Relaxed structures: GaAl6NP6

In GaAl6NP6, every P atom was replaced by As or Sb. Each began in the structure of GaAl6NP6, and the atoms and the lattice relaxed within its symmetry.

GaAl6NP6 (Cm), relaxed in PBEsol (VASP):
{"group": "Cm", "cell": {"a": 16.196, "b": 3.756, "c": 9.197, "beta": 111.46}, "sites": [["Al", "2a", 0.051, 0.5, 0.7266], ["Al", "2a", 0.145, 0, 0.4362], ["Al", "2a", 0.2775, 0, 0.8498], ["Al", "2a", 0.3799, 0.5, 0.595], ["Al", "2a", 0.435, 0, 0.2762], ["Al", "2a", 0.498, 0.5, 0.9586], ["Ga", "2a", 0.2166, 0.5, 0.1557], ["N", "2a", 0.4986, 0.5, 0.7495], ["P", "2a", 0.0722, 0.5, 0.4842], ["P", "2a", 0.1362, 0, 0.1752], ["P", "2a", 0.2025, 0.5, 0.893], ["P", "2a", 0.2953, 0, 0.608], ["P", "2a", 0.3642, 0.5, 0.3267], ["P", "2a", 0.4279, 0, 0.0152]]}

GaAl6NAs6 (Cm), relaxed in r2SCAN (VASP):
{"group": "Cm", "cell": {"a": 16.717, "b": 3.891, "c": 9.5, "beta": 111.37}, "sites": [["Al", "2a", 0.0491, 0.5, 0.7275], ["Al", "2a", 0.1454, 0, 0.4372], ["Al", "2a", 0.2769, 0, 0.849], ["Al", "2a", 0.3831, 0.5, 0.5995], ["Al", "2a", 0.4353, 0, 0.2753], ["Al", "2a", 0.4972, 0.5, 0.9525], ["As", "2a", 0.0722, 0.5, 0.4853], ["As", "2a", 0.135, 0, 0.1744], ["As", "2a", 0.2016, 0.5, 0.8923], ["As", "2a", 0.2965, 0, 0.6082], ["As", "2a", 0.3655, 0.5, 0.3283], ["As", "2a", 0.4279, 0, 0.0133], ["Ga", "2a", 0.2168, 0.5, 0.157], ["N", "2a", 0.4973, 0.5, 0.7502]]}

GaAl6NAs6 (Cm), relaxed in PBEsol (VASP):
{"group": "Cm", "cell": {"a": 16.663, "b": 3.894, "c": 9.504, "beta": 111.21}, "sites": [["Al", "2a", 0.0476, 0.5, 0.7289], ["Al", "2a", 0.1452, 0, 0.4375], ["Al", "2a", 0.2757, 0, 0.8476], ["Al", "2a", 0.384, 0.5, 0.5991], ["Al", "2a", 0.4365, 0, 0.2747], ["Al", "2a", 0.4973, 0.5, 0.9511], ["As", "2a", 0.0725, 0.5, 0.4879], ["As", "2a", 0.1344, 0, 0.1744], ["As", "2a", 0.2007, 0.5, 0.8935], ["As", "2a", 0.297, 0, 0.6073], ["As", "2a", 0.3661, 0.5, 0.328], ["As", "2a", 0.4276, 0, 0.0115], ["Ga", "2a", 0.217, 0.5, 0.1587], ["N", "2a", 0.4981, 0.5, 0.7496]]}

GaAl6NSb6 (Cm), unstable to distortion according to a learned potential, relaxed in PBEsol (VASP):
{"group": "Cm", "cell": {"a": 17.754, "b": 4.193, "c": 10.211, "beta": 110.98}, "sites": [["Al", "2a", 0.038, 0.5, 0.7355], ["Al", "2a", 0.1454, 0, 0.4389], ["Al", "2a", 0.2713, 0, 0.8425], ["Al", "2a", 0.3935, 0.5, 0.6081], ["Al", "2a", 0.441, 0, 0.2714], ["Al", "2a", 0.4971, 0.5, 0.9344], ["Ga", "2a", 0.2185, 0.5, 0.1644], ["N", "2a", 0.4975, 0.5, 0.7495], ["Sb", "2a", 0.0732, 0.5, 0.498], ["Sb", "2a", 0.1315, 0, 0.1714], ["Sb", "2a", 0.1964, 0.5, 0.8959], ["Sb", "2a", 0.3005, 0, 0.606], ["Sb", "2a", 0.3693, 0.5, 0.3307], ["Sb", "2a", 0.4268, 0, 0.0035]]}

GaAl6NAs6 (Cm), held on the lattice of GaAl6NP6, relaxed in r2SCAN (VASP):
{"group": "Cm", "cell": {"a": 16.237, "b": 3.757, "c": 9.199, "beta": 111.55}, "sites": [["Al", "2a", 0.0467, 0.5, 0.7298], ["Al", "2a", 0.1452, 0, 0.4387], ["Al", "2a", 0.2747, 0, 0.8463], ["Al", "2a", 0.3837, 0.5, 0.5968], ["Al", "2a", 0.4381, 0, 0.274], ["Al", "2a", 0.4977, 0.5, 0.9525], ["As", "2a", 0.0732, 0.5, 0.491], ["As", "2a", 0.1336, 0, 0.1756], ["As", "2a", 0.1999, 0.5, 0.8931], ["As", "2a", 0.2968, 0, 0.6055], ["As", "2a", 0.3669, 0.5, 0.3272], ["As", "2a", 0.4267, 0, 0.0103], ["Ga", "2a", 0.2177, 0.5, 0.1604], ["N", "2a", 0.4991, 0.5, 0.749]]}

GaAl6NAs6 (Cm), held on the lattice of GaAl6NP6, relaxed in PBEsol (VASP):
{"group": "Cm", "cell": {"a": 16.195, "b": 3.756, "c": 9.197, "beta": 111.46}, "sites": [["Al", "2a", 0.045, 0.5, 0.7324], ["Al", "2a", 0.1449, 0, 0.4389], ["Al", "2a", 0.2724, 0, 0.843], ["Al", "2a", 0.3847, 0.5, 0.5957], ["Al", "2a", 0.4407, 0, 0.2734], ["Al", "2a", 0.4975, 0.5, 0.9511], ["As", "2a", 0.0742, 0.5, 0.4957], ["As", "2a", 0.1328, 0, 0.1755], ["As", "2a", 0.1988, 0.5, 0.8951], ["As", "2a", 0.2972, 0, 0.6036], ["As", "2a", 0.3684, 0.5, 0.3265], ["As", "2a", 0.4254, 0, 0.0072], ["Ga", "2a", 0.2183, 0.5, 0.1634], ["N", "2a", 0.4997, 0.5, 0.7486]]}
